Relaxed structures: TaSe2

Sheets with different numbers of (0001) layers were taken from layered TaSe2, stacked as in the bulk. Each sheet stands free in vacuum, and its atoms and in-plane lattice relaxed.

A sheet of TaSe2 (P-3m1), 4 layers, relaxed in PBE+D3(BJ) (GPAW):
12
Lattice="3.4375 0 0 -1.7187 2.9769 0 0 0 34.76" pbc="T T F"
Se 1.719 0.992 6.486
Ta 0 0 8.17
Se 0 1.985 9.835
Se 1.719 0.992 12.642
Ta 0 0 14.315
Se 0 1.985 15.986
Se 1.719 0.992 18.774
Ta 0 0 20.445
Se 0 1.985 22.118
Se 1.719 0.992 24.925
Ta 0 0 26.59
Se 0 1.985 28.274
